Computed properties of Sb2InGaSe4Te2 (Cm)

Sb2InGaSe4Te2 was modelled from SbGaSe2Te (Cm; itself made from Sb2Se2Te by substitution) by replacing 50% of the Ga by In in an ordered pattern.

The geometry is from PBE+D3(BJ) (VASP, 450 eV cutoff) under symmetry constraints.

Computing times, on virtual CPUs of a shared server
Method | k-points | One run
PBE+D3(BJ) (VASP) | 8×5×8 | 3 min on 4 CPUs
r2SCAN+rVV10 (VASP) | 8×5×8 | 5.9 min on 8 CPUs
One run is the wall time to compute the 10-atom cell from scratch, at fixed geometry with those k-points, plus any analysis of its bands, orbitals and charges, which differs between methods.

The density of states is a broadened average over interpolated bands, and can be 20% or more from the value at the Fermi level itself. The orbitals' densities at the program's own Fermi level add up to more than the PBE+D3(BJ) density of states. Two such values in three are over 10% too low, and some by half.

data_Sb2InGaSe4Te2
_symmetry_space_group_name_H-M 'Cm'
_symmetry_Int_Tables_number 8
_cell_length_a 18.93
_cell_length_b 4.013
_cell_length_c 6.984
_cell_angle_alpha 90
_cell_angle_beta 96.88
_cell_angle_gamma 90
loop_
_atom_site_label
_atom_site_fract_x
_atom_site_fract_y
_atom_site_fract_z
In1 0.0861 0 0.6957
Ga1 0.8964 0 0.2982
Se1 0.9932 0 0.0053
Se2 0.665 0 0.8829
Se3 0.4924 0 0.4917
Se4 0.1686 0 0.3934
Sb1 0.3984 0 0.7993
Sb2 0.589 0 0.1946
Te1 0.8081 0 0.5911
Te2 0.3156 0 0.1188

Property | PBE+D3(BJ)
Formation energy (eV/atom) | −0.286
Volume per atom (Å³) | 26.33
Density of states within 0.4 eV of E_F (states/eV per atom) | 0.27

It has no band gap in PBE+D3(BJ), and the states at the Fermi level are mainly Se p and Te p.